Relaxed structures: Zn2Cd2S2SeTe

The S and Te atoms of Zn2Cd2S2SeTe were arranged in different patterns on the sites that they share. All patterns used one cell of 16 atoms with 6 of these sites, and the atoms and the lattice relaxed.

Zn2Cd2S2SeTe (C2), relaxed in r2SCAN (VASP):
{"group": "C2", "cell": {"a": 8.225, "b": 11.855, "c": 5.83, "beta": 134.61}, "sites": [["Cd", "4c", 0.239, 0.38, 0.5152], ["S", "2a", 0, 0.0123, 0], ["S", "2b", 0, 0.2354, 0.5], ["Se", "2a", 0, 0.511, 0], ["Te", "2b", 0, 0.7388, 0.5], ["Zn", "4c", 0.2218, 0.1212, 0.9608]]}

Zn2Cd2S2SeTe (C2), relaxed in PBEsol (VASP):
{"group": "C2", "cell": {"a": 8.178, "b": 11.742, "c": 5.796, "beta": 134.66}, "sites": [["Cd", "4c", 0.239, 0.38, 0.5151], ["S", "2a", 0, 0.0119, 0], ["S", "2b", 0, 0.236, 0.5], ["Se", "2a", 0, 0.5111, 0], ["Te", "2b", 0, 0.7388, 0.5], ["Zn", "4c", 0.2215, 0.1211, 0.9608]]}

Zn2Cd2S2SeTe (C2), relaxed in PBEsol+D3(BJ) (Quantum ESPRESSO):
{"group": "C2", "cell": {"a": 8.08, "b": 11.631, "c": 5.73, "beta": 134.62}, "sites": [["Cd", "4c", 0.2378, 0.3803, 0.5152], ["S", "2a", 0, 0.0118, 0], ["S", "2b", 0, 0.2357, 0.5], ["Se", "2a", 0, 0.5113, 0], ["Te", "2b", 0, 0.7388, 0.5], ["Zn", "4c", 0.221, 0.1209, 0.9601]]}

Zn2Cd2S2SeTe (C2), relaxed in GAM (VASP):
{"group": "C2", "cell": {"a": 8.465, "b": 12.122, "c": 5.984, "beta": 134.67}, "sites": [["Cd", "4c", 0.2405, 0.3796, 0.5146], ["S", "2a", 0, 0.0119, 0], ["S", "2b", 0, 0.2358, 0.5], ["Se", "2a", 0, 0.5109, 0], ["Te", "2b", 0, 0.7391, 0.5], ["Zn", "4c", 0.2194, 0.1216, 0.96]]}

Zn2Cd2S2SeTe (Fmm2), relaxed in r2SCAN (VASP):
{"group": "Fmm2", "cell": {"a": 8.19, "b": 8.359, "c": 11.843}, "sites": [["Cd", "8d", 0.2387, 0, 0.363], ["S", "8b", 0.25, 0.25, 0.2386], ["Se", "4a", 0, 0, 0.514], ["Te", "4a", 0, 0, 0.0116], ["Zn", "8c", 0, 0.239, 0.6342]]}

Zn2Cd2S2SeTe (Fmm2), relaxed in PBEsol (VASP):
{"group": "Fmm2", "cell": {"a": 8.133, "b": 8.297, "c": 11.753}, "sites": [["Cd", "8d", 0.239, 0, 0.6371], ["S", "8b", 0.25, 0.25, 0.2612], ["Se", "4a", 0, 0, 0.4865], ["Te", "4a", 0, 0, 0.9885], ["Zn", "8c", 0, 0.239, 0.3656]]}

Zn2Cd2S2SeTe (Fmm2), relaxed in GAM (VASP):
{"group": "Fmm2", "cell": {"a": 8.419, "b": 8.556, "c": 12.14}, "sites": [["Cd", "8d", 0.2404, 0, 0.3634], ["S", "8b", 0.25, 0.25, 0.2389], ["Se", "4a", 0, 0, 0.5131], ["Te", "4a", 0, 0, 0.011], ["Zn", "8c", 0, 0.2397, 0.6342]]}

Zn2Cd2S2SeTe (Ama2), relaxed in PBEsol (VASP):
{"group": "Ama2", "cell": {"a": 8.197, "b": 8.248, "c": 11.757}, "sites": [["Cd", "4b", 0.25, 0.0073, 0.8601], ["Cd", "4b", 0.25, 0.4928, 0.8807], ["S", "4a", 0, 0, 0.5138], ["S", "4b", 0.25, 0.2542, 0.7382], ["Se", "4b", 0.25, 0.2453, 0.2389], ["Te", "4a", 0, 0, 0.0125], ["Zn", "8c", 0.0089, 0.2329, 0.6294]]}

Zn2Cd2S2SeTe (Ama2), relaxed in GAM (VASP):
{"group": "Ama2", "cell": {"a": 8.489, "b": 8.511, "c": 12.137}, "sites": [["Cd", "4b", 0.25, 0.007, 0.862], ["Cd", "4b", 0.25, 0.4937, 0.8801], ["S", "4a", 0, 0, 0.5139], ["S", "4b", 0.25, 0.2514, 0.7384], ["Se", "4b", 0.25, 0.247, 0.2392], ["Te", "4a", 0, 0, 0.012], ["Zn", "8c", 0.011, 0.2334, 0.6285]]}

Zn2Cd2S2SeTe (Aem2), relaxed in PBEsol (VASP):
{"group": "Aem2", "cell": {"a": 8.197, "b": 8.236, "c": 11.731}, "sites": [["Cd", "8d", 0.2706, 0.007, 0.8705], ["S", "4b", 0.5, 0, 0.0144], ["S", "4c", 0.2647, 0.25, 0.7384], ["Se", "4c", 0.2584, 0.25, 0.2385], ["Te", "4a", 0, 0, 0.0104], ["Zn", "4c", 0.0129, 0.25, 0.6435], ["Zn", "4c", 0.4942, 0.25, 0.6165]]}

Zn2Cd2S2SeTe (Aem2), relaxed in PBEsol+D3(BJ) (Quantum ESPRESSO):
{"group": "Aem2", "cell": {"a": 8.102, "b": 8.145, "c": 11.612}, "sites": [["Cd", "8d", 0.2716, 0.0071, 0.8702], ["S", "4b", 0.5, 0, 0.0151], ["S", "4c", 0.2657, 0.25, 0.7382], ["Se", "4c", 0.2586, 0.25, 0.2383], ["Te", "4a", 0, 0, 0.0102], ["Zn", "4c", 0.0131, 0.25, 0.6446], ["Zn", "4c", 0.4946, 0.25, 0.616]]}

Zn2Cd2S2SeTe (Aem2), relaxed in GAM (VASP):
{"group": "Aem2", "cell": {"a": 8.487, "b": 8.51, "c": 12.098}, "sites": [["Cd", "8d", 0.2703, 0.007, 0.871], ["S", "4b", 0.5, 0, 0.0135], ["S", "4c", 0.264, 0.25, 0.7384], ["Se", "4c", 0.2585, 0.25, 0.2391], ["Te", "4a", 0, 0, 0.0105], ["Zn", "4c", 0.0151, 0.25, 0.6414], ["Zn", "4c", 0.4934, 0.25, 0.6179]]}
